Crystal record: NbV2Ga (Ama2)

The starting structure is that of V3Ga (Pm-3n), with 1/3 of the V replaced by Nb in one ordered arrangement.

Quantum ESPRESSO relaxed the cell in PBE, with GBRV 1.5 ultrasoft PBE pseudopotentials, cutoffs of 50 Ry for the orbitals and 400 Ry for the density, and Gaussian smearing of 0.1 eV. That geometry also served for MS2 (VASP). A copy was also relaxed with the machine-learned potential PET-OMat-S.

Computing times, on virtual CPUs of a shared server
Method | k-points | One run
PBE (Quantum ESPRESSO) | 7×7×7 | 1.8 min on 8 CPUs
MS2 (VASP) | 7×7×7 | not given
PET-OMat-S | n/a | under 1 s on 1 CPU
One run is the wall time to compute the 8-atom cell from scratch, at fixed geometry with those k-points, plus any analysis of its bands, orbitals and charges, which differs between methods.

The density of states is a broadened average over interpolated bands, and can be 20% or more from the value at the Fermi level itself.

Orthorhombic, Ama2 (No. 40), with a = 4.955 Å, b = 7.087 Å, c = 6.819 Å
V 4b (1/4, 0.382, 0.365), 4a (0, 0, 0.504)
Ga 4b (1/4, 0.246, 0.749)
Nb 4b (1/4, 0.124, 0.132)

At 0 K, PET-OMat-S finds no imaginary vibration in a supercell of 64 atoms.

Property | Method and value
Formation energy (eV/atom) | PBE gives −0.147, PET-OMat-S gives −0.141
Volume per atom (Å³) | PBE gives 14.97, PET-OMat-S gives 15.07
Bulk modulus (GPa) | PET-OMat-S gives 152
Density of states at E_F (states/eV per atom) | PBE gives 1.58, MS2 gives 1.42

It has no band gap in PBE, and the states at the Fermi level are mainly V d.